Relaxed structures: MoPt5

The outermost plane of Pt on both faces of a (010) film of MoPt5 was replaced by Ni, Ir or Au. The film has 12 atoms in its cell. They relaxed, at the in-plane lattice that an earlier step gave it.

A (010) film of MoPt5, about 12 Å thick, relaxed in PBEsol (Quantum ESPRESSO):
12
Lattice="3.9273 0 0 0 3.883 0 0 0 22.7682" pbc="T T F"
Pt 0 0 6.592
Pt 1.964 1.941 6.598
Pt 1.964 0 8.449
Mo 0 1.941 8.422
Pt 0 0 10.322
Pt 1.964 1.941 10.371
Pt 1.964 0 12.397
Pt 0 1.941 12.446
Mo 0 0 14.347
Pt 1.964 1.941 14.319
Pt 1.964 0 16.17
Pt 0 1.941 16.176

A (010) film of MoPt5, about 12 Å thick, relaxed in r2SCAN (VASP):
12
Lattice="3.9273 0 0 0 3.883 0 0 0 22.7682" pbc="T T F"
Pt 0 0 6.512
Pt 1.964 1.941 6.52
Pt 1.964 0 8.402
Mo 0 1.941 8.373
Pt 0 0 10.298
Pt 1.964 1.941 10.355
Pt 1.964 0 12.413
Pt 0 1.941 12.471
Mo 0 0 14.395
Pt 1.964 1.941 14.367
Pt 1.964 0 16.248
Pt 0 1.941 16.256

A (010) film of MoPt5, about 12 Å thick, with Ni for the outermost Pt, relaxed in PBEsol (Quantum ESPRESSO):
12
Lattice="3.9273 0 0 0 3.883 0 0 0 22.5949" pbc="T T F"
Ni 0 0 6.771
Ni 1.964 1.941 6.765
Pt 1.964 0 8.303
Mo 0 1.941 8.33
Pt 0 0 10.243
Pt 1.964 1.941 10.281
Pt 1.964 0 12.314
Pt 0 1.941 12.352
Mo 0 0 14.265
Pt 1.964 1.941 14.292
Ni 1.964 0 15.83
Ni 0 1.941 15.824

A (010) film of MoPt5, about 12 Å thick, with Ni for the outermost Pt, relaxed in r2SCAN (VASP):
12
Lattice="3.9273 0 0 0 3.883 0 0 0 22.5949" pbc="T T F"
Ni 0 0 6.704
Ni 1.964 1.941 6.698
Pt 1.964 0 8.236
Mo 0 1.941 8.285
Pt 0 0 10.217
Pt 1.964 1.941 10.261
Pt 1.964 0 12.334
Pt 0 1.941 12.378
Mo 0 0 14.31
Pt 1.964 1.941 14.359
Ni 1.964 0 15.897
Ni 0 1.941 15.891

A (010) film of MoPt5, about 12 Å thick, with Ir for the outermost Pt, relaxed in PBEsol (Quantum ESPRESSO):
12
Lattice="3.9273 0 0 0 3.883 0 0 0 22.5949" pbc="T T F"
Ir 0 0 6.569
Ir 1.964 1.941 6.564
Mo 0 1.941 8.211
Pt 1.964 0 8.358
Pt 0 0 10.251
Pt 1.964 1.941 10.3
Pt 1.964 0 12.295
Pt 0 1.941 12.344
Pt 1.964 1.941 14.237
Mo 0 0 14.384
Ir 1.964 0 16.031
Ir 0 1.941 16.026

A (010) film of MoPt5, about 12 Å thick, with Ir for the outermost Pt, relaxed in r2SCAN (VASP):
12
Lattice="3.9273 0 0 0 3.883 0 0 0 22.5949" pbc="T T F"
Ir 0 0 6.501
Ir 1.964 1.941 6.497
Mo 0 1.941 8.149
Pt 1.964 0 8.316
Pt 0 0 10.229
Pt 1.964 1.941 10.286
Pt 1.964 0 12.309
Pt 0 1.941 12.366
Pt 1.964 1.941 14.279
Mo 0 0 14.446
Ir 1.964 0 16.098
Ir 0 1.941 16.094

A (010) film of MoPt5, about 12 Å thick, with Au for the outermost Pt, relaxed in PBEsol (Quantum ESPRESSO):
12
Lattice="3.9273 0 0 0 3.883 0 0 0 22.5949" pbc="T T F"
Au 0 0 6.312
Au 1.964 1.941 6.312
Pt 1.964 0 8.394
Mo 0 1.941 8.369
Pt 0 0 10.225
Pt 1.964 1.941 10.267
Pt 1.964 0 12.328
Pt 0 1.941 12.37
Mo 0 0 14.226
Pt 1.964 1.941 14.201
Au 1.964 0 16.283
Au 0 1.941 16.283

A (010) film of MoPt5, about 12 Å thick, with Au for the outermost Pt, relaxed in r2SCAN (VASP):
12
Lattice="3.9273 0 0 0 3.883 0 0 0 22.5949" pbc="T T F"
Au 0 0 6.207
Au 1.964 1.941 6.207
Pt 1.964 0 8.339
Mo 0 1.941 8.322
Pt 0 0 10.203
Pt 1.964 1.941 10.248
Pt 1.964 0 12.347
Pt 0 1.941 12.391
Mo 0 0 14.273
Pt 1.964 1.941 14.255
Au 1.964 0 16.388
Au 0 1.941 16.388
